Crystal record: Mg2ZrTaN4 (Imma)

Mg2ZrTaN4 was modelled from Mg2ZrTaN4 (P2/m) by rearranging the Mg and Ta atoms into a pattern of space group Imma.

Method
Our DFT code relaxed the cell in r2SCAN, with our DFT code's soft PAW datasets, plane waves to 500 eV, Gaussian smearing of 0.1 eV. A copy was also relaxed with PBEsol (our DFT code).

Computing times, on virtual CPUs of a shared AMD EPYC server
Method | k-points | One run
r2SCAN (our DFT code) | 7×7×7 | 1.7 min on 1 CPU
r2SCAN (VASP) | 7×7×7 | not given
PBEsol (our DFT code) | 7×7×7 | 52 s on 1 CPU
MGGAC (VASP) | 7×7×7 | not given
r2SCAN+SOC (our DFT code) | 7×7×7 | 2.7 min on 2 CPUs
HSE06 (our DFT code) | 7×7×7 | 68 s on 8 CPUs
HSEsol+SOC (our DFT code) | 7×7×7 | 8.6 min on 16 CPUs
One run is the wall time to compute the 16-atom cell from scratch, at fixed geometry with those k-points, plus any analysis of its bands, orbitals and charges, which differs between methods.

The density of states is a broadened average over interpolated bands, and can be 20% or more from the value at the Fermi level itself.

Structure
The crystal is orthorhombic (Imma). Its primitive cell in POSCAR format:
Mg2ZrTaN4
1.0
0 -6.2396 0
5.4002 -3.1198 -0.0279
-1.838 3.1198 5.0778
N Mg Ta Zr
8 4 2 2
Direct
0.2421 0.2627 0.7469
0.7421 0.2504 0.7346
0.7421 0.7531 0.2373
0.2421 0.7654 0.2496
0.7406 0.2594 0.2406
0.2406 0.2594 0.2406
0.7436 0.7564 0.7436
0.2436 0.7564 0.7436
0.9921 0.0079 0.9921
0.4921 0.5079 0.9921
0.9921 0.5079 0.9921
0.4921 0.5079 0.4921
0.4921 0.0079 0.9921
0.9921 0.5079 0.4921
0.9921 0.0079 0.4921
0.4921 0.0079 0.4921

Properties
Property | Method and value
Formation energy (eV/atom) | r2SCAN gives −1.408, PBEsol gives −1.331
Volume per atom (Å³) | r2SCAN gives 10.67, PBEsol gives 10.56
Bulk modulus (GPa) | PBEsol gives 231
Density of states within 0.4 eV of E_F (states/eV per atom) | r2SCAN gives 0.14, PBEsol gives 0.14

It has no band gap in r2SCAN, and the states at the Fermi level are mainly Ta d and N p. It has none in HSE06 or HSEsol+SOC either. Local-orbital PBEsol in the program CP2K has no result, as it failed a test of convergence.

Stability
At 0 K, PBEsol finds no imaginary vibration at the zone centre. In r2SCAN another ordering, of space group Cmmm, lies 44 meV/atom lower.